Computed properties of In3GaAl2Sb6 (P-4m2)

The starting structure is that of InAlSb2 (P-4m2), with 1/3 of the Al replaced by Ga in one ordered arrangement.

Method
The geometry is from PBE (our DFT code, 420 eV cutoff) under symmetry constraints. Single-point runs followed with the hybrid HSE06 (VASP). Values from the machine-learned potential MACE-MPA-0+D3(BJ) follow a separate relaxation.

Computing times, on virtual CPUs of a shared Intel Xeon (Granite Rapids) server
Method | k-points | One run
PBE (our DFT code) | 6×6×2 | 2.7 min on 1 CPU
r2SCAN (our DFT code) | 6×6×2 | 71 s on 1 CPU
HSE06 (VASP) | 3×3×1 | not given
MACE-MPA-0+D3(BJ) | n/a | under 1 s on 1 CPU
One run is the wall time to compute the 12-atom cell from scratch, at fixed geometry with those k-points, plus any analysis of its bands, orbitals and charges, which differs between methods.

Structure
data_In3GaAl2Sb6
_symmetry_space_group_name_H-M 'P-4m2'
_symmetry_Int_Tables_number 115
_cell_length_a 4.543
_cell_length_b 4.543
_cell_length_c 19.286
_cell_angle_alpha 90
_cell_angle_beta 90
_cell_angle_gamma 90
loop_
_atom_site_label
_atom_site_fract_x
_atom_site_fract_y
_atom_site_fract_z
Al1 0 0 0.1666
Ga1 0 0 0.5
In1 0.5 0.5 0
In2 0.5 0.5 0.3332
Sb1 0 0.5 0.0892
Sb2 0.5 0 0.244
Sb3 0 0.5 0.4222

Al has 4 Sb at 2.72 Å; In has 4 Sb at 2.85 Å; Ga has 4 Sb at 2.72 Å.

Stability
At 0 K, PBE finds no imaginary vibration at the zone centre.

Properties
Band gap (eV): PBE gives 0.00, HSE06 gives 0.71
Formation energy (eV/atom): PBE gives −0.132, MACE-MPA-0+D3(BJ) gives −0.063
Volume per atom (Å³): PBE gives 33.17, MACE-MPA-0+D3(BJ) gives 31.63
Bulk modulus (GPa): PBE gives 40, MACE-MPA-0+D3(BJ) gives 51

It has no band gap in PBE.